Monoclinic Mo2SSe2Te from first principles

The starting structure is that of Mo2Se3Te (P3m1), with 1/3 of the Se replaced by S in one ordered arrangement.

The geometry is from r2SCAN+D3(BJ) (VASP, 450 eV cutoff) under symmetry constraints. Values from PBE+D3(BJ) (VASP) and the machine-learned potential PET-OMAD-S+D3(BJ) follow a separate relaxation.

Computing times, on virtual CPUs of a shared server
Method | k-points | One run
r2SCAN+D3(BJ) (VASP) | 7×7×7 | not given
r2SCAN+D3(BJ) (GPAW) | 7×7×7 | 42 min on 8 CPUs
PBE+D3(BJ) (VASP) | 7×7×7 | not given
PET-OMAD-S+D3(BJ) | n/a | under 1 s on 1 CPU
One run is the wall time to compute the 12-atom cell from scratch, at fixed geometry with those k-points, plus any analysis of its bands, orbitals and charges, which differs between methods.

Spin-orbit coupling is left out of the properties listed below, though the crystal holds Te. The formation energy's elemental references include the S8 molecule. In r2SCAN+D3(BJ), the conduction edge lies off the points of symmetry and was only roughly located, which at times puts the electron mass 10% or more off.

The crystal is monoclinic (Cm). Its primitive cell in fractional coordinates:
a, b, c = 3.322, 5.749, 13.57 Å; α, β, γ = 77.77°, 97.03°, 90°
S 0.5711 0.0956 0.1422
S 0.1838 0.4828 0.3675
Se 0.6911 0.9745 0.3822
Se 0.807 0.1941 0.614
Se 0.0638 0.6017 0.1277
Se 0.3073 0.6929 0.6145
Mo 0.6274 0.372 0.2548
Mo 0.8693 0.7985 0.7386
Mo 0.1274 0.8722 0.2548
Mo 0.3693 0.2972 0.7386
Te 0.9415 0.0596 0.8829
Te 0.4411 0.5589 0.8822

Property | r2SCAN+D3(BJ) | PBE+D3(BJ) | PET-OMAD-S+D3(BJ)
Band gap (eV) | 0.54 | 0.58 | n/a
Formation energy (eV/atom) | n/a | −0.628 | −0.657
Volume per atom (Å³) | 20.94 | 20.13 | 19.06
Bulk modulus (GPa) | n/a | n/a | 73
Harmonic-mean electron mass (m_e) | 0.616 | n/a | n/a

In r2SCAN+D3(BJ) the gap is indirect; the valence edge is mainly Mo d; the conduction edge is mainly Mo d. mBJ in the program VASP has no result, as it failed a test of convergence.

At 0 K, PET-OMAD-S+D3(BJ) finds no imaginary vibration in a supercell of 24 atoms.